Relaxed structures: CdSnO2

Hydrostatic pressure was applied to CdSnO2. The atoms and the lattice relaxed at each pressure.

CdSnO2 (P4mm), at 0.5 GPa, relaxed in r2SCAN+D3(BJ) (VASP):
{"group": "P4mm", "cell": {"a": 3.879, "c": 4.374}, "sites": [["Cd", "1b", 0.5, 0.5, 0.755], ["O", "2c", 0, 0.5, 0.0083], ["Sn", "1a", 0, 0, 0.2284]]}

CdSnO2 (P4mm), at 0.5 GPa, relaxed in rev-vdW-DF2 (VASP):
{"group": "P4mm", "cell": {"a": 3.963, "c": 4.344}, "sites": [["Cd", "1b", 0.5, 0.5, 0.7643], ["O", "2c", 0, 0.5, 0.0027], ["Sn", "1a", 0, 0, 0.2303]]}
